Relaxed structures: La6Te4SO

Hydrostatic pressure was applied to La6Te4SO. The atoms and the lattice relaxed at each pressure.

La6Te4SO (C2/m), relaxed in r2SCAN+D4 (our DFT code):
{"group": "C2/m", "cell": {"a": 23.43, "b": 4.251, "c": 7.397, "beta": 108.17}, "sites": [["La", "4i", 0.0616, 0.5, 0.2073], ["La", "4i", 0.0642, 0, 0.7596], ["La", "4i", 0.2484, 0.5, 0.7356], ["O", "2a", 0, 0, 0], ["S", "2d", 0, 0.5, 0.5], ["Te", "4i", 0.1524, 0, 0.4865], ["Te", "4i", 0.1621, 0.5, 0.9964]]}

La6Te4SO (C2/m), relaxed in MS-PBEl (VASP):
{"group": "C2/m", "cell": {"a": 23.478, "b": 4.247, "c": 7.386, "beta": 108.1}, "sites": [["La", "4i", 0.0622, 0.5, 0.2091], ["La", "4i", 0.0643, 0, 0.7594], ["La", "4i", 0.2486, 0.5, 0.7354], ["O", "2a", 0, 0, 0], ["S", "2d", 0, 0.5, 0.5], ["Te", "4i", 0.1526, 0, 0.4872], ["Te", "4i", 0.1618, 0.5, 0.9959]]}

La6Te4SO (C2/m), at 2 GPa, relaxed in r2SCAN (our DFT code):
{"group": "C2/m", "cell": {"a": 23.315, "b": 4.22, "c": 7.347, "beta": 108.12}, "sites": [["La", "4i", 0.0616, 0.5, 0.2071], ["La", "4i", 0.0644, 0, 0.759], ["La", "4i", 0.2483, 0.5, 0.735], ["O", "2a", 0, 0, 0], ["S", "2d", 0, 0.5, 0.5], ["Te", "4i", 0.1522, 0, 0.4861], ["Te", "4i", 0.1622, 0.5, 0.9964]]}

La6Te4SO (C2/m), at 2 GPa, relaxed in PBEsol (our DFT code):
{"group": "C2/m", "cell": {"a": 23.119, "b": 4.139, "c": 7.205, "beta": 107.93}, "sites": [["La", "4i", 0.0617, 0.5, 0.2088], ["La", "4i", 0.0647, 0, 0.7562], ["La", "4i", 0.2484, 0.5, 0.7361], ["O", "2a", 0, 0, 0], ["S", "2d", 0, 0.5, 0.5], ["Te", "4i", 0.1523, 0, 0.486], ["Te", "4i", 0.1615, 0.5, 0.9959]]}

La6Te4SO (C2/m), at 2 GPa, relaxed in HSE06 (our DFT code):
{"group": "C2/m", "cell": {"a": 23.331, "b": 4.186, "c": 7.278, "beta": 107.96}, "sites": [["La", "4i", 0.0617, 0.5, 0.2088], ["La", "4i", 0.0642, 0, 0.7573], ["La", "4i", 0.2484, 0.5, 0.7355], ["O", "2a", 0, 0, 0], ["S", "2d", 0, 0.5, 0.5], ["Te", "4i", 0.1523, 0, 0.4864], ["Te", "4i", 0.1616, 0.5, 0.9958]]}

La6Te4SO (C2/m), at 4 GPa, relaxed in r2SCAN (our DFT code):
{"group": "C2/m", "cell": {"a": 23.149, "b": 4.18, "c": 7.281, "beta": 108.08}, "sites": [["La", "4i", 0.0615, 0.5, 0.2069], ["La", "4i", 0.0646, 0, 0.7586], ["La", "4i", 0.2482, 0.5, 0.7344], ["O", "2a", 0, 0, 0], ["S", "2d", 0, 0.5, 0.5], ["Te", "4i", 0.1519, 0, 0.4858], ["Te", "4i", 0.1623, 0.5, 0.9965]]}

La6Te4SO (C2/m), at 4 GPa, relaxed in PBEsol (our DFT code):
{"group": "C2/m", "cell": {"a": 22.969, "b": 4.1, "c": 7.145, "beta": 107.86}, "sites": [["La", "4i", 0.0617, 0.5, 0.2084], ["La", "4i", 0.0648, 0, 0.7563], ["La", "4i", 0.2483, 0.5, 0.7354], ["O", "2a", 0, 0, 0], ["S", "2d", 0, 0.5, 0.5], ["Te", "4i", 0.152, 0, 0.4858], ["Te", "4i", 0.1617, 0.5, 0.9958]]}

La6Te4SO (C2/m), at 4 GPa, relaxed in HSE06 (our DFT code):
{"group": "C2/m", "cell": {"a": 23.174, "b": 4.147, "c": 7.215, "beta": 107.92}, "sites": [["La", "4i", 0.0615, 0.5, 0.2084], ["La", "4i", 0.0644, 0, 0.7569], ["La", "4i", 0.2483, 0.5, 0.7351], ["O", "2a", 0, 0, 0], ["S", "2d", 0, 0.5, 0.5], ["Te", "4i", 0.1521, 0, 0.4859], ["Te", "4i", 0.1617, 0.5, 0.996]]}

La6Te4SO (C2/m), at 8 GPa, relaxed in r2SCAN (our DFT code):
{"group": "C2/m", "cell": {"a": 22.878, "b": 4.11, "c": 7.166, "beta": 107.98}, "sites": [["La", "4i", 0.0614, 0.5, 0.2065], ["La", "4i", 0.0649, 0, 0.7583], ["La", "4i", 0.2481, 0.5, 0.7332], ["O", "2a", 0, 0, 0], ["S", "2d", 0, 0.5, 0.5], ["Te", "4i", 0.1515, 0, 0.4854], ["Te", "4i", 0.1625, 0.5, 0.9966]]}

La6Te4SO (C2/m), at 8 GPa, relaxed in PBEsol (our DFT code):
{"group": "C2/m", "cell": {"a": 22.75, "b": 4.03, "c": 7.031, "beta": 107.72}, "sites": [["La", "4i", 0.0614, 0.5, 0.2076], ["La", "4i", 0.0651, 0, 0.7562], ["La", "4i", 0.2481, 0.5, 0.7343], ["O", "2a", 0, 0, 0], ["S", "2d", 0, 0.5, 0.5], ["Te", "4i", 0.1517, 0, 0.4851], ["Te", "4i", 0.162, 0.5, 0.9963]]}

La6Te4SO (C2/m), at 8 GPa, relaxed in r2SCAN+D4 (our DFT code):
{"group": "C2/m", "cell": {"a": 22.821, "b": 4.098, "c": 7.146, "beta": 107.97}, "sites": [["La", "4i", 0.0614, 0.5, 0.2064], ["La", "4i", 0.0649, 0, 0.7582], ["La", "4i", 0.2481, 0.5, 0.7332], ["O", "2a", 0, 0, 0], ["S", "2d", 0, 0.5, 0.5], ["Te", "4i", 0.1515, 0, 0.4853], ["Te", "4i", 0.1625, 0.5, 0.9966]]}

La6Te4SO (C2/m), at 8 GPa, relaxed in MS-PBEl (VASP):
{"group": "C2/m", "cell": {"a": 22.826, "b": 4.083, "c": 7.121, "beta": 107.89}, "sites": [["La", "4i", 0.0619, 0.5, 0.2079], ["La", "4i", 0.0653, 0, 0.7577], ["La", "4i", 0.2482, 0.5, 0.7337], ["O", "2a", 0, 0, 0], ["S", "2d", 0, 0.5, 0.5], ["Te", "4i", 0.1518, 0, 0.4857], ["Te", "4i", 0.1624, 0.5, 0.9964]]}

La6Te4SO (C2/m), at 8 GPa, relaxed in HSE06 (our DFT code):
{"group": "C2/m", "cell": {"a": 22.903, "b": 4.079, "c": 7.103, "beta": 107.83}, "sites": [["La", "4i", 0.0615, 0.5, 0.2079], ["La", "4i", 0.0648, 0, 0.7566], ["La", "4i", 0.2482, 0.5, 0.7342], ["O", "2a", 0, 0, 0], ["S", "2d", 0, 0.5, 0.5], ["Te", "4i", 0.1518, 0, 0.4855], ["Te", "4i", 0.1619, 0.5, 0.9962]]}
